Ta14SiGe (Cmmm)

This crystal was built from V7Ge (I4/mmm) by replacing V by Ta, then replacing 50% of the Ge by Si in an ordered pattern.

The geometry is from r2SCAN (VASP, 500 eV cutoff) under symmetry constraints. Values from PBEsol (GPAW) and the machine-learned potential PET-OMat-S follow a separate relaxation.

Computing times, on virtual CPUs of a shared Intel Xeon server
Method | k-points | One run
r2SCAN (VASP) | 6×5×6 | not given
r2SCAN (GPAW) | 6×5×6 | 11 min on 8 CPUs
PBEsol (GPAW) | 6×5×6 | 4.6 min on 8 CPUs
r2SCAN+rVV10 (VASP) | 6×5×6 | not given
PET-OMat-S | n/a | under 1 s on 1 CPU
One run is the wall time to compute the 16-atom cell from scratch, at fixed geometry with those k-points, plus any analysis of its bands, orbitals and charges, which differs between methods.

The density of states is a broadened average over interpolated bands, and can be 20% or more from the value at the Fermi level itself.

{"space_group": "Cmmm (No. 65)", "abc_angstrom": [6.567, 13.116, 6.563], "angles": [90, 90, 90], "sites": [["Ta", "2a", 0, 0, 0], ["Ta", "2c", 0, 0.5, 0.5], ["Ta", "4j", 0, 0.2524, 0.5], ["Ta", "4i", 0, 0.2476, 0], ["Ta", "16r", 0.2485, 0.1253, 0.2514], ["Si", "2d", 0, 0, 0.5], ["Ge", "2b", 0, 0.5, 0]]}

Property | Method and value
Formation energy (eV/atom) | r2SCAN gives −0.031, PBEsol gives −0.035, PET-OMat-S gives −0.021
Volume per atom (Å³) | r2SCAN gives 17.67, PBEsol gives 17.29, PET-OMat-S gives 17.84
Bulk modulus (GPa) | PET-OMat-S gives 179
Density of states within 0.4 eV of E_F (states/eV per atom) | r2SCAN gives 0.89, PBEsol gives 0.95

It has no band gap in r2SCAN, and the states at the Fermi level are mainly Ta d.

At 0 K, PET-OMat-S finds no imaginary vibration in a supercell of 64 atoms.